Relaxed structures: ZnSiO3

In ZnSiO3, one Si atom in 8 was replaced by Fe, Sn or Bi. All runs used one cell of 40 atoms, in which the atoms and the lattice relaxed.

ZnSiO3 (Ibam), relaxed in r2SCAN+rVV10:
{"group": "Ibam", "cell": {"a": 9.328, "b": 10.824, "c": 5.482}, "sites": [["O", "8f", 0.2473, 0.5, 0.25], ["O", "8j", 0.1058, 0.1618, 0], ["O", "8j", 0.1064, 0.3347, 0.5], ["Si", "8j", 0.2489, 0.4195, 0.5], ["Zn", "8g", 0, 0.2485, 0.25]]}

Fe substituting for Si in ZnSiO3 (Ibam), 1 in 8, spin-polarized, relaxed in HSE06:
40
Lattice="2.9303 5.5064 4.5659 2.9277 -5.5008 4.5611 10.85 0.0024 -0.7086" pbc="T T T"
Si 7.473 -0.806 0.744
Si 2.123 -0.886 1.026
O 8.738 -1.695 1.222
O 3.297 -1.824 1.635
O 6.861 -0.097 2.065
O 10.549 1.8 2.211
O 1.5 -0.001 2.253
O 5.166 1.858 2.497
Si 11.738 0.866 2.792
Zn 8.934 -2.637 2.913
Zn 9.066 2.82 2.975
Zn 3.507 -2.927 3.233
Si 6.322 0.948 3.185
O 12.841 -3.733 3.377
O 12.945 1.75 3.418
Zn 3.636 2.635 3.363
O 7.443 -3.654 3.673
O 7.555 1.852 3.708
O 11.107 -0.021 4.006
O 10.868 -5.215 4.206
O 5.635 0.255 4.466
O 9.241 -1.751 4.62
O 9.256 3.763 4.66
O 3.849 -2.027 4.942
Zn 13.164 2.815 5.045
O 3.851 3.728 4.969
Zn 13.133 -2.851 5.064
Si 10.472 -0.893 5.231
Zn 7.779 -2.792 5.372
Zn 7.761 2.767 5.41
Fe 4.962 -0.92 5.661
O 11.656 -1.83 5.817
O 6.224 -1.957 6.209
O 14.963 -0.164 6.371
O 9.885 -0.022 6.482
O 13.385 1.913 6.752
O 7.985 1.7 7.036
Si 14.476 0.932 7.435
Si 9.218 0.865 7.677
O 8.636 0.002 8.939

Fe substituting for Si in ZnSiO3 (Ibam), 1 in 8, spin-polarized, relaxed in PBEsol:
40
Lattice="2.9128 5.5033 4.5594 2.9064 -5.4925 4.5508 10.8173 0.0059 -0.7325" pbc="T T T"
Si 7.44 -0.803 0.742
Si 2.116 -0.887 1.013
O 8.726 -1.689 1.2
O 3.294 -1.83 1.629
O 6.815 -0.145 2.095
O 1.492 0.001 2.24
O 10.508 1.815 2.174
O 5.138 1.855 2.472
Si 11.702 0.875 2.757
Zn 8.904 -2.631 2.884
Zn 9.041 2.824 2.949
Zn 3.492 -2.921 3.225
Si 6.291 0.947 3.187
O 12.817 -3.752 3.35
Zn 3.618 2.649 3.335
O 12.921 1.753 3.389
O 7.426 -3.636 3.654
O 7.548 1.842 3.694
O 11.066 -0.015 3.971
O 10.797 -5.16 4.219
O 5.583 0.31 4.503
O 9.184 -1.74 4.583
O 9.203 3.767 4.626
O 3.808 -2.009 4.911
O 3.815 3.73 4.94
Zn 13.092 -2.832 5.019
Zn 13.119 2.816 5.007
Si 10.429 -0.888 5.197
Zn 7.733 -2.771 5.347
Zn 7.724 2.766 5.386
Fe 4.921 -0.909 5.659
O 11.618 -1.833 5.783
O 6.199 -1.946 6.185
O 14.872 -0.215 6.371
O 9.851 -0.014 6.453
O 13.326 1.915 6.708
O 7.932 1.702 7.003
Si 14.408 0.927 7.416
Si 9.177 0.874 7.648
O 8.601 0.006 8.913

Fe substituting for Si in ZnSiO3 (Ibam), 1 in 8, spin-polarized, relaxed in r2SCAN:
40
Lattice="2.916 5.48 4.5528 2.9104 -5.4698 4.5445 10.812 0.0053 -0.7195" pbc="T T T"
Si 7.431 -0.789 0.758
Si 2.124 -0.881 1.011
O 8.724 -1.662 1.194
O 3.293 -1.823 1.625
O 6.806 -0.169 2.123
O 1.5 0.002 2.234
O 10.521 1.808 2.183
O 5.155 1.844 2.463
Si 11.707 0.869 2.762
Zn 8.903 -2.604 2.881
Zn 9.047 2.817 2.95
Zn 3.486 -2.931 3.21
Si 6.29 0.939 3.195
O 12.807 -3.758 3.349
Zn 3.633 2.623 3.334
O 12.92 1.741 3.393
O 7.412 -3.603 3.639
O 7.547 1.832 3.683
O 11.072 -0.016 3.972
O 10.771 -5.107 4.245
O 5.574 0.335 4.513
O 9.189 -1.721 4.584
O 9.215 3.755 4.63
O 3.818 -2.011 4.893
O 3.836 3.717 4.931
Zn 13.092 -2.834 5.016
Zn 13.123 2.813 5.005
Si 10.435 -0.884 5.195
Zn 7.736 -2.755 5.338
Zn 7.731 2.752 5.379
Fe 4.91 -0.901 5.664
O 11.613 -1.835 5.771
O 6.198 -1.936 6.184
O 14.828 -0.249 6.406
O 9.87 -0.016 6.454
O 13.335 1.914 6.71
O 7.939 1.676 6.99
Si 14.391 0.916 7.426
Si 9.187 0.869 7.638
O 8.621 0.009 8.906

Sn substituting for Si in ZnSiO3 (Ibam), 1 in 8, relaxed in PBEsol:
40
Lattice="2.9714 5.4919 4.5727 2.9678 -5.4935 4.5768 10.9069 0.0038 -0.6503" pbc="T T T"
Si 7.509 -0.812 0.865
Si 2.149 -0.898 1.01
O 8.825 -1.687 1.255
O 3.355 -1.825 1.588
O 1.54 0.001 2.235
O 10.684 1.863 2.213
O 6.906 -0.279 2.291
O 5.26 1.766 2.481
Si 11.846 0.89 2.823
Zn 8.973 -2.629 2.945
Zn 9.214 2.88 2.993
Zn 3.473 -2.934 3.173
Si 6.429 0.952 3.258
O 12.915 -3.839 3.392
Zn 3.771 2.577 3.403
O 13.088 1.723 3.48
O 7.468 -3.601 3.711
O 7.704 1.861 3.683
O 11.177 0.011 4.029
O 10.862 -5.066 4.449
O 9.329 -1.745 4.632
O 5.733 0.523 4.674
O 9.352 3.766 4.705
O 3.649 -1.896 4.779
O 3.909 3.671 5.006
Zn 13.174 -2.875 5.054
Zn 13.268 2.782 5.103
Si 10.561 -0.882 5.255
Zn 7.901 -2.785 5.424
Zn 7.856 2.739 5.407
Sn 4.964 -0.894 5.754
O 11.746 -1.829 5.851
O 6.485 -1.892 6.364
O 9.987 0.007 6.503
O 14.834 -0.425 6.688
O 13.453 1.856 6.815
O 8.04 1.703 7.042
Si 14.5 0.884 7.592
Si 9.293 0.887 7.695
O 8.707 -0.001 8.939

Bi substituting for Si in ZnSiO3 (Ibam), 1 in 8, spin-polarized, relaxed in HSE06:
40
Lattice="2.8998 5.4428 4.5736 2.9714 -5.4956 4.59 10.8755 -0.0696 -0.7106" pbc="T T T"
O 2.655 -0.04 -0.127
Si 7.561 -0.818 0.531
Si 2.087 -0.907 1.141
O 8.669 -1.692 1.318
O 7.125 0.462 1.443
O 3.316 -1.82 1.684
O 12.371 -0.088 1.674
O 10.54 1.733 2.246
O 10.328 -3.499 2.483
O 5.095 1.504 2.716
Si 6.526 0.772 2.925
Si 11.69 0.782 2.887
Zn 9.046 2.737 3.01
Zn 8.733 -2.516 3.071
Zn 3.524 -2.879 3.314
O 12.842 -3.767 3.441
O 6.323 -0.676 3.648
O 12.873 1.648 3.577
Zn 3.646 2.485 3.592
O 7.341 -3.663 3.844
O 7.533 1.728 3.753
O 10.985 -0.097 4.076
O 9.194 3.7 4.706
O 9.218 -1.872 4.84
O 3.881 -2.006 4.988
Zn 13.194 -2.838 5.127
Zn 13.081 2.659 5.244
O 3.786 3.593 5.182
Si 10.453 -0.966 5.358
Bi 5.315 -0.713 5.532
Zn 7.736 2.685 5.47
Zn 7.842 -3.024 5.616
O 11.695 -1.854 5.908
O 14.804 0.415 5.861
O 6.469 -2.008 6.549
O 9.896 -0.087 6.622
O 7.9 1.553 7.072
Si 14.456 0.945 7.359
Si 9.14 0.772 7.788
O 14.047 -0.304 8.312

Bi substituting for Si in ZnSiO3 (Ibam), 1 in 8, spin-polarized, relaxed in PBEsol:
40
Lattice="2.8387 5.4179 4.5406 2.9473 -5.5184 4.5893 10.7809 -0.1052 -0.7481" pbc="T T T"
O 2.616 -0.06 -0.138
Si 7.513 -0.836 0.493
Si 2.083 -0.922 1.15
O 8.635 -1.684 1.31
O 7.052 0.463 1.38
O 12.244 -0.133 1.628
O 3.351 -1.781 1.719
O 10.368 1.663 2.174
O 10.154 -3.584 2.45
O 4.941 1.364 2.648
Si 11.54 0.737 2.828
Si 6.427 0.716 2.874
Zn 8.598 -2.52 3.038
Zn 8.919 2.699 2.951
Zn 3.512 -2.871 3.319
O 12.71 -3.757 3.384
O 12.717 1.632 3.511
O 6.31 -0.737 3.615
Zn 3.606 2.433 3.575
O 7.381 1.75 3.694
O 7.219 -3.653 3.826
O 10.845 -0.144 4.024
O 9.087 3.631 4.65
O 9.137 -1.969 4.81
O 3.948 -2.146 5.038
Zn 13.09 -2.879 5.082
Zn 12.931 2.58 5.197
O 3.745 3.5 5.182
Si 10.353 -1.02 5.319
Zn 7.631 2.638 5.426
Bi 5.327 -0.73 5.548
Zn 7.756 -3.093 5.601
O 14.618 0.386 5.749
O 11.631 -1.869 5.87
O 6.573 -1.943 6.623
O 9.788 -0.14 6.582
O 7.729 1.451 6.986
Si 14.277 0.882 7.271
Si 8.991 0.708 7.732
O 13.927 -0.398 8.226

Bi substituting for Si in ZnSiO3 (Ibam), 1 in 8, spin-polarized, relaxed in r2SCAN:
40
Lattice="2.8418 5.3978 4.5444 2.9461 -5.494 4.5913 10.7577 -0.1008 -0.7316" pbc="T T T"
O 2.595 -0.062 -0.141
Si 7.502 -0.824 0.5
Si 2.07 -0.917 1.149
O 8.604 -1.677 1.322
O 7.046 0.471 1.385
O 12.214 -0.13 1.643
O 3.335 -1.771 1.708
O 10.366 1.674 2.19
O 10.144 -3.564 2.486
O 4.953 1.35 2.678
Si 11.515 0.734 2.845
Si 6.436 0.709 2.878
Zn 8.909 2.71 2.958
Zn 8.579 -2.493 3.063
Zn 3.513 -2.842 3.32
O 12.689 -3.73 3.401
O 12.687 1.61 3.539
O 6.332 -0.746 3.608
Zn 3.599 2.415 3.588
O 7.382 1.733 3.702
O 7.207 -3.652 3.838
O 10.806 -0.143 4.028
O 9.078 3.639 4.661
O 9.119 -1.961 4.842
O 3.947 -2.077 5.021
Zn 13.088 -2.845 5.098
Zn 12.906 2.561 5.225
O 3.742 3.486 5.192
Si 10.331 -1.011 5.33
Zn 7.63 2.631 5.433
Bi 5.345 -0.7 5.546
Zn 7.745 -3.108 5.616
O 14.604 0.385 5.785
O 11.609 -1.847 5.874
O 6.518 -1.971 6.612
O 9.773 -0.136 6.593
O 7.735 1.455 7
Si 14.265 0.888 7.3
Si 8.983 0.706 7.744
O 13.925 -0.39 8.248

Bi substituting for Si in ZnSiO3 (Ibam), 1 in 8, spin-polarized, relaxed in r2SCAN+rVV10:
40
Lattice="2.7459 5.3433 4.4945 2.9114 -5.5042 4.5785 10.6075 -0.16 -0.7854" pbc="T T T"
Si 7.444 -0.85 0.475
Si 2.07 -0.932 1.158
O 8.566 -1.633 1.334
O 6.906 0.438 1.319
O 12.021 -0.213 1.578
O 3.383 -1.696 1.731
O 10.108 1.535 2.06
O 9.91 -3.717 2.4
O 4.764 1.202 2.602
Si 11.276 0.65 2.747
Si 6.28 0.646 2.811
Zn 8.733 2.639 2.87
Zn 8.437 -2.536 3.02
O 12.465 -3.693 3.286
Zn 3.495 -2.81 3.312
O 12.41 1.581 3.426
Zn 3.509 2.349 3.546
O 6.269 -0.794 3.573
O 7.161 1.743 3.612
O 7.028 -3.647 3.785
O 10.586 -0.217 3.945
O 5.272 5.258 4.336
O 8.974 3.491 4.599
O 9.021 -2.104 4.806
Zn 12.917 -2.887 5.013
O 3.996 -2.176 5.045
Zn 12.662 2.456 5.138
O 3.706 3.335 5.193
Si 10.176 -1.08 5.27
Zn 7.479 2.559 5.362
Bi 5.332 -0.717 5.544
Zn 7.6 -3.192 5.569
O 14.35 0.231 5.671
O 11.499 -1.836 5.819
O 9.58 -0.212 6.516
O 6.533 -1.947 6.63
O 7.49 1.316 6.886
Si 13.995 0.771 7.171
Si 8.755 0.609 7.65
O 13.744 -0.498 8.159
